Relaxed structures: SrPb2Te3

In SrPb2Te3, a fraction x of the Sr atoms was replaced by Ba. Every composition used one cell of 12 atoms with 2 of these sites, and the atoms and the lattice relaxed.

SrPb2Te3 (Immm), relaxed in HSE06:
{"group": "Immm", "cell": {"a": 4.657, "b": 6.571, "c": 14.006}, "sites": [["Pb", "4i", 0, 0, 0.3338], ["Sr", "2a", 0, 0, 0], ["Te", "2d", 0, 0.5, 0], ["Te", "4j", 0, 0.5, 0.3293]]}

SrPb2Te3 (Immm), relaxed in r2SCAN+rVV10+SOC:
{"group": "Immm", "cell": {"a": 4.634, "b": 6.539, "c": 13.943}, "sites": [["Pb", "4i", 0, 0, 0.334], ["Sr", "2a", 0, 0, 0], ["Te", "2d", 0, 0.5, 0], ["Te", "4j", 0, 0.5, 0.3296]]}

BaSrPb4Te6 (C2/m), relaxed in PBEsol:
{"group": "C2/m", "cell": {"a": 8.036, "b": 13.957, "c": 8.025, "beta": 109.45}, "sites": [["Ba", "2a", 0, 0, 0], ["Pb", "4g", 0, 0.3343, 0], ["Pb", "4h", 0, 0.165, 0.5], ["Sr", "2d", 0, 0.5, 0.5], ["Te", "4i", 0.2419, 0.5, 0.2521], ["Te", "8j", 0.2438, 0.3256, 0.7446]]}

BaSrPb4Te6 (C2/m), relaxed in r2SCAN+rVV10+SOC:
{"group": "C2/m", "cell": {"a": 8.105, "b": 14.053, "c": 8.087, "beta": 109.39}, "sites": [["Ba", "2a", 0, 0, 0], ["Pb", "4g", 0, 0.3358, 0], ["Pb", "4h", 0, 0.1668, 0.5], ["Sr", "2d", 0, 0.5, 0.5], ["Te", "4i", 0.241, 0.5, 0.2515], ["Te", "8j", 0.2432, 0.3257, 0.7441]]}

BaPb2Te3 (Immm), relaxed in HSE06:
{"group": "Immm", "cell": {"a": 4.724, "b": 6.713, "c": 14.267}, "sites": [["Ba", "2a", 0, 0, 0], ["Pb", "4i", 0, 0, 0.3342], ["Te", "2d", 0, 0.5, 0], ["Te", "4j", 0, 0.5, 0.3217]]}

BaPb2Te3 (Immm), relaxed in PBEsol:
{"group": "Immm", "cell": {"a": 4.664, "b": 6.629, "c": 14.087}, "sites": [["Ba", "2a", 0, 0, 0], ["Pb", "4i", 0, 0, 0.3351], ["Te", "2d", 0, 0.5, 0], ["Te", "4j", 0, 0.5, 0.3219]]}

BaPb2Te3 (Immm), relaxed in r2SCAN:
{"group": "Immm", "cell": {"a": 4.738, "b": 6.735, "c": 14.3}, "sites": [["Ba", "2a", 0, 0, 0], ["Pb", "4i", 0, 0, 0.3343], ["Te", "2d", 0, 0.5, 0], ["Te", "4j", 0, 0.5, 0.3217]]}
